Relaxed structures: ZrNi5Al4

Films of ZrNi5Al4 with (110) faces were cut to different thicknesses. Each has the bulk's composition, and bare surfaces. Indices refer to the conventional cell of the ordered crystal (P4/mmm). The in-plane lattice was held at the bulk's, and all atoms relaxed.

ZrNi5Al4 (P4/mmm), relaxed in r2SCAN+rVV10:
{"group": "P4/mmm", "cell": {"a": 2.891, "c": 14.925}, "sites": [["Al", "2g", 0, 0, 0.2179], ["Al", "2g", 0, 0, 0.4065], ["Ni", "1d", 0.5, 0.5, 0.5], ["Ni", "2h", 0.5, 0.5, 0.1279], ["Ni", "2h", 0.5, 0.5, 0.314], ["Zr", "1a", 0, 0, 0]]}

The (110) surface of ZrNi5Al4 (P4/mmm), 4.1 Å film, relaxed in r2SCAN:
20
Lattice="14.957 0 0 0 4.0994 0 0 0 15.0456" pbc="T T F"
Zr 0 2.05 6.357
Al 3.253 2.05 6.401
Al 6.072 2.05 6.4
Al 8.885 2.05 6.4
Al 11.704 2.05 6.401
Ni 4.693 0 6.637
Ni 7.478 0 6.621
Ni 10.264 0 6.637
Ni 1.797 0 6.739
Ni 13.159 0 6.739
Ni 1.797 2.05 8.306
Ni 13.159 2.05 8.306
Ni 4.693 2.05 8.409
Ni 7.478 2.05 8.425
Ni 10.264 2.05 8.409
Al 3.253 0 8.645
Al 6.072 0 8.646
Al 8.885 0 8.646
Al 11.704 0 8.645
Zr 0 0 8.689

The (110) surface of ZrNi5Al4 (P4/mmm), 4.1 Å film, relaxed in PBEsol:
20
Lattice="14.9234 0 0 0 4.0912 0 0 0 15.0456" pbc="T T F"
Zr 0 2.046 6.354
Al 3.226 2.046 6.396
Al 6.055 2.046 6.389
Al 8.869 2.046 6.389
Al 11.697 2.046 6.396
Ni 4.673 0 6.646
Ni 7.462 0 6.628
Ni 10.25 0 6.646
Ni 1.758 0 6.745
Ni 13.166 0 6.745
Ni 1.758 2.046 8.301
Ni 13.166 2.046 8.301
Ni 4.673 2.046 8.4
Ni 7.462 2.046 8.418
Ni 10.25 2.046 8.4
Al 3.226 0 8.649
Al 11.697 0 8.649
Zr 0 0 8.691
Al 6.055 0 8.657
Al 8.869 0 8.657

The (110) surface of ZrNi5Al4 (P4/mmm), 4.1 Å film, relaxed in r2SCAN+rVV10:
20
Lattice="14.9255 0 0 0 4.0889 0 0 0 15.0456" pbc="T T F"
Zr 0 2.044 6.354
Al 3.246 2.044 6.391
Al 6.059 2.044 6.391
Al 8.867 2.044 6.391
Al 11.679 2.044 6.391
Ni 4.682 0 6.643
Ni 7.463 0 6.629
Ni 10.244 0 6.643
Ni 1.798 0 6.742
Ni 13.128 0 6.742
Ni 1.798 2.044 8.304
Ni 13.128 2.044 8.304
Ni 4.682 2.044 8.402
Ni 7.463 2.044 8.417
Ni 10.244 2.044 8.402
Zr 0 0 8.691
Al 3.246 0 8.655
Al 6.059 0 8.655
Al 8.867 0 8.655
Al 11.679 0 8.655

The (110) surface of ZrNi5Al4 (P4/mmm), 6.1 Å film, relaxed in r2SCAN:
30
Lattice="14.957 0 0 0 4.0994 0 0 0 17.0912" pbc="T T F"
Zr 0 2.05 6.202
Al 6.053 2.05 6.448
Al 8.904 2.05 6.448
Al 3.175 2.05 6.473
Al 11.782 2.05 6.473
Ni 4.668 0 6.637
Ni 7.478 0 6.614
Ni 10.289 0 6.637
Ni 1.807 0 6.662
Ni 13.15 0 6.662
Zr 0 0 8.546
Al 3.222 0 8.546
Al 6.071 0 8.546
Al 8.886 0 8.546
Al 11.735 0 8.546
Ni 1.69 2.05 8.546
Ni 4.654 2.05 8.546
Ni 7.478 2.05 8.546
Ni 10.303 2.05 8.546
Ni 13.267 2.05 8.546
Ni 1.807 0 10.429
Ni 13.15 0 10.429
Ni 4.668 0 10.454
Ni 7.478 0 10.478
Ni 10.289 0 10.454
Al 3.175 2.05 10.618
Al 6.053 2.05 10.643
Al 8.904 2.05 10.643
Al 11.782 2.05 10.618
Zr 0 2.05 10.89

The (110) surface of ZrNi5Al4 (P4/mmm), 6.1 Å film, relaxed in PBEsol:
30
Lattice="14.9234 0 0 0 4.0912 0 0 0 17.0912" pbc="T T F"
Zr 0 2.046 6.231
Al 6.037 2.046 6.443
Al 8.887 2.046 6.443
Al 3.158 2.046 6.47
Al 11.765 2.046 6.47
Ni 4.647 0 6.638
Ni 7.462 0 6.614
Ni 10.276 0 6.638
Ni 1.784 0 6.666
Ni 13.14 0 6.666
Zr 0 0 8.546
Al 3.203 0 8.546
Al 6.055 0 8.546
Al 8.869 0 8.546
Al 11.72 0 8.546
Ni 1.656 2.046 8.546
Ni 4.635 2.046 8.546
Ni 7.462 2.046 8.546
Ni 10.288 2.046 8.546
Ni 13.268 2.046 8.546
Ni 1.784 0 10.425
Ni 13.14 0 10.425
Ni 4.647 0 10.454
Ni 7.462 0 10.477
Ni 10.276 0 10.454
Al 3.158 2.046 10.621
Al 6.037 2.046 10.649
Al 8.887 2.046 10.649
Al 11.765 2.046 10.621
Zr 0 2.046 10.86

The (110) surface of ZrNi5Al4 (P4/mmm), 6.1 Å film, relaxed in r2SCAN+rVV10:
30
Lattice="14.9255 0 0 0 4.0889 0 0 0 17.0912" pbc="T T F"
Zr 0 2.044 6.204
Al 6.04 2.044 6.444
Al 8.885 2.044 6.444
Al 3.17 2.044 6.47
Al 11.756 2.044 6.47
Ni 4.658 0 6.64
Ni 7.463 0 6.617
Ni 10.268 0 6.64
Ni 1.803 0 6.667
Ni 13.123 0 6.667
Zr 0 0 8.546
Al 3.216 0 8.546
Al 6.059 0 8.546
Al 8.867 0 8.546
Al 11.71 0 8.546
Ni 1.689 2.044 8.546
Ni 4.645 2.044 8.546
Ni 7.463 2.044 8.546
Ni 10.281 2.044 8.546
Ni 13.236 2.044 8.546
Ni 1.803 0 10.424
Ni 13.123 0 10.424
Ni 4.658 0 10.451
Ni 7.463 0 10.474
Ni 10.268 0 10.451
Al 3.17 2.044 10.621
Al 6.04 2.044 10.647
Al 8.885 2.044 10.647
Al 11.756 2.044 10.621
Zr 0 2.044 10.887

The (110) surface of ZrNi5Al4 (P4/mmm), 8.2 Å film, relaxed in r2SCAN:
40
Lattice="14.957 0 0 0 4.0994 0 0 0 19.1368" pbc="T T F"
Zr 0 2.05 6.226
Al 3.217 2.05 6.427
Al 6.067 2.05 6.445
Al 8.89 2.05 6.445
Al 11.74 2.05 6.427
Ni 1.857 0 6.649
Ni 4.667 0 6.64
Ni 7.478 0 6.631
Ni 10.29 0 6.64
Ni 13.1 0 6.649
Zr 0 0 8.466
Ni 1.799 2.05 8.483
Ni 4.66 2.05 8.547
Ni 10.297 2.05 8.547
Ni 13.158 2.05 8.483
Al 3.209 0 8.593
Al 6.062 0 8.56
Al 8.895 0 8.56
Al 11.748 0 8.593
Ni 7.478 2.05 8.562
Al 3.209 2.05 10.544
Al 11.748 2.05 10.544
Ni 4.66 0 10.59
Ni 7.478 0 10.575
Ni 10.297 0 10.59
Al 6.062 2.05 10.577
Al 8.895 2.05 10.577
Ni 1.799 0 10.654
Ni 13.158 0 10.654
Zr 0 2.05 10.671
Ni 1.857 2.05 12.488
Ni 4.667 2.05 12.497
Ni 7.478 2.05 12.506
Ni 10.29 2.05 12.497
Ni 13.1 2.05 12.488
Al 3.217 0 12.71
Al 6.067 0 12.692
Al 8.89 0 12.692
Al 11.74 0 12.71
Zr 0 0 12.91

The (110) surface of ZrNi5Al4 (P4/mmm), 8.2 Å film, relaxed in PBEsol:
40
Lattice="14.9234 0 0 0 4.0912 0 0 0 19.1368" pbc="T T F"
Zr 0 2.046 6.313
Al 3.209 2.046 6.403
Al 6.052 2.046 6.435
Al 8.872 2.046 6.435
Al 11.714 2.046 6.403
Ni 4.649 0 6.643
Ni 7.462 0 6.634
Ni 10.274 0 6.643
Ni 1.856 0 6.666
Ni 13.068 0 6.666
Zr 0 0 8.501
Ni 1.803 2.046 8.452
Ni 4.643 2.046 8.537
Ni 10.28 2.046 8.537
Ni 13.12 2.046 8.452
Al 3.196 0 8.604
Al 6.046 0 8.563
Al 8.878 0 8.563
Al 11.727 0 8.604
Ni 7.462 2.046 8.559
Al 3.196 2.046 10.533
Al 11.727 2.046 10.533
Ni 4.643 0 10.6
Ni 7.462 0 10.578
Ni 10.28 0 10.6
Zr 0 2.046 10.636
Al 6.046 2.046 10.574
Al 8.878 2.046 10.574
Ni 1.803 0 10.685
Ni 13.12 0 10.685
Ni 1.856 2.046 12.471
Ni 4.649 2.046 12.494
Ni 7.462 2.046 12.503
Ni 10.274 2.046 12.494
Ni 13.068 2.046 12.471
Al 3.209 0 12.734
Al 6.052 0 12.702
Al 8.872 0 12.702
Al 11.714 0 12.734
Zr 0 0 12.824

The (110) surface of ZrNi5Al4 (P4/mmm), 8.2 Å film, relaxed in r2SCAN+rVV10:
40
Lattice="14.9255 0 0 0 4.0889 0 0 0 19.1368" pbc="T T F"
Zr 0 2.044 6.229
Al 3.209 2.044 6.426
Al 6.054 2.044 6.442
Al 8.872 2.044 6.442
Al 11.716 2.044 6.426
Ni 4.658 0 6.646
Ni 7.463 0 6.637
Ni 10.268 0 6.646
Ni 1.852 0 6.656
Ni 13.074 0 6.656
Zr 0 0 8.471
Ni 1.797 2.044 8.485
Ni 4.65 2.044 8.546
Ni 10.275 2.044 8.546
Ni 13.129 2.044 8.485
Al 3.203 0 8.596
Al 6.05 0 8.563
Al 8.876 0 8.563
Al 11.722 0 8.596
Ni 7.463 2.044 8.561
Al 3.203 2.044 10.541
Al 11.722 2.044 10.541
Ni 4.65 0 10.59
Ni 7.463 0 10.576
Ni 10.275 0 10.59
Al 6.05 2.044 10.574
Al 8.876 2.044 10.574
Ni 1.797 0 10.651
Ni 13.129 0 10.651
Zr 0 2.044 10.666
Ni 1.852 2.044 12.48
Ni 4.658 2.044 12.491
Ni 7.463 2.044 12.5
Ni 10.268 2.044 12.491
Ni 13.074 2.044 12.48
Al 3.209 0 12.711
Al 6.054 0 12.694
Al 8.872 0 12.694
Al 11.716 0 12.711
Zr 0 0 12.907
